Relaxed structures: Nb2O5

One point defect at a time was put into a sheet of Nb2O5: O vacancy (site 1 of 5); O vacancy (site 4 of 5); Nb vacancy (5-fold site). The perfect cell has 28 atoms. Its lattice was held, and the atoms relaxed.

A sheet of Nb2O5, relaxed in PBEsol:
28
Lattice="3.802 6.6365 0 -7.6039 0 0 0 0 20.6041" pbc="T T F"
O -4.752 2.165 6.511
O -0.95 2.165 6.511
O -0.95 6.396 8.11
O 2.851 6.396 8.11
Nb -4.752 1.759 8.152
Nb -0.95 1.759 8.152
O -2.851 1.69 8.854
O 0.95 1.69 8.854
O -4.752 3.651 8.992
O -0.95 3.651 8.992
Nb -0.95 5.336 9.613
Nb 2.851 5.336 9.613
O -2.851 5.695 10.072
O 0.95 5.695 10.072
O -4.752 0.942 10.532
O -0.95 0.942 10.532
Nb -6.653 1.3 10.991
Nb -2.851 1.3 10.991
O -2.851 2.986 11.612
O 0.95 2.986 11.612
O -4.752 4.946 11.75
O -0.95 4.946 11.75
O -6.653 0.24 12.494
O -2.851 0.24 12.494
Nb -2.851 4.877 12.452
Nb 0.95 4.877 12.452
O -2.851 4.472 14.093
O 0.95 4.472 14.093

A neutral O vacancy (site 1 of 5) in a sheet of Nb2O5, 28-atom cell, relaxed in PBEsol:
27
Lattice="3.802 6.6365 0 -7.6039 0 0 0 0 20.6041" pbc="T T F"
O -4.752 2.1 6.496
O -0.95 2.215 6.534
Nb -4.752 1.717 8.142
O 2.851 6.425 8.098
Nb -0.95 1.772 8.168
O -0.95 6.376 8.16
O -2.86 1.682 8.872
O 0.959 1.682 8.872
O -4.752 3.618 8.978
O -0.95 3.635 9.058
Nb 2.851 5.31 9.571
Nb -0.95 5.317 9.687
O -2.88 5.667 10.087
O 0.979 5.667 10.087
O -0.95 1.048 10.514
O -4.752 0.875 10.587
Nb -6.652 1.332 10.978
Nb -2.853 1.332 10.978
O -3.022 3.028 11.586
O 1.121 3.028 11.586
O -0.95 4.924 11.789
Nb -2.892 4.894 12.422
Nb 0.991 4.894 12.422
O -6.821 0.23 12.461
O -2.684 0.23 12.461
O -3.082 4.487 14.053
O 1.181 4.487 14.053

A neutral O vacancy (site 4 of 5) in a sheet of Nb2O5, 28-atom cell, spin-polarized, relaxed in PBEsol:
27
Lattice="3.802 6.6365 0 -7.6039 0 0 0 0 20.6041" pbc="T T F"
O -4.746 2.169 6.506
O -0.957 2.169 6.506
Nb -4.752 1.772 8.149
Nb -0.951 1.772 8.149
O -0.912 6.395 8.109
O 2.813 6.395 8.109
O 0.95 1.685 8.845
O -2.851 1.684 8.874
O -4.742 3.65 8.989
O -0.961 3.65 8.989
Nb -0.981 5.341 9.6
Nb 2.882 5.341 9.6
O -2.851 5.718 10.054
O 0.95 5.671 10.159
O -4.749 0.935 10.54
O -0.954 0.935 10.54
Nb -6.653 1.258 10.991
Nb -2.851 1.341 10.994
O 0.95 2.941 11.67
O -2.851 3.004 11.664
O -4.704 4.946 11.761
O -0.999 4.946 11.761
Nb 0.95 4.907 12.076
O -6.653 0.217 12.529
O -2.851 0.237 12.483
Nb -2.851 4.878 12.513
O -2.851 4.473 14.17

A neutral Nb vacancy (5-fold site) in a sheet of Nb2O5, 28-atom cell, spin-polarized, relaxed in PBEsol:
27
Lattice="3.802 6.6365 0 -7.6039 0 0 0 0 20.6041" pbc="T T F"
O -4.752 1.854 6.277
O -0.95 2.078 6.549
O -4.752 3.044 6.849
O -0.95 6.437 8.048
O 2.851 6.606 8.008
Nb -4.752 1.616 8.345
Nb -0.95 1.795 8.274
O -2.939 1.885 8.885
O 1.038 1.885 8.885
O -0.95 3.721 9.037
Nb -0.95 5.379 9.729
O -2.72 5.878 10.252
O 0.819 5.878 10.252
O -4.752 1.158 10.424
O -0.95 1.213 10.552
Nb -6.685 1.231 11.095
Nb -2.82 1.231 11.095
O -2.929 2.961 11.703
O 1.028 2.961 11.703
O -0.95 4.867 11.768
Nb -2.83 4.825 12.521
Nb 0.929 4.825 12.521
O -4.752 4.876 12.526
O -6.608 0.239 12.617
O -2.897 0.239 12.617
O -2.495 4.451 14.168
O 0.594 4.451 14.168
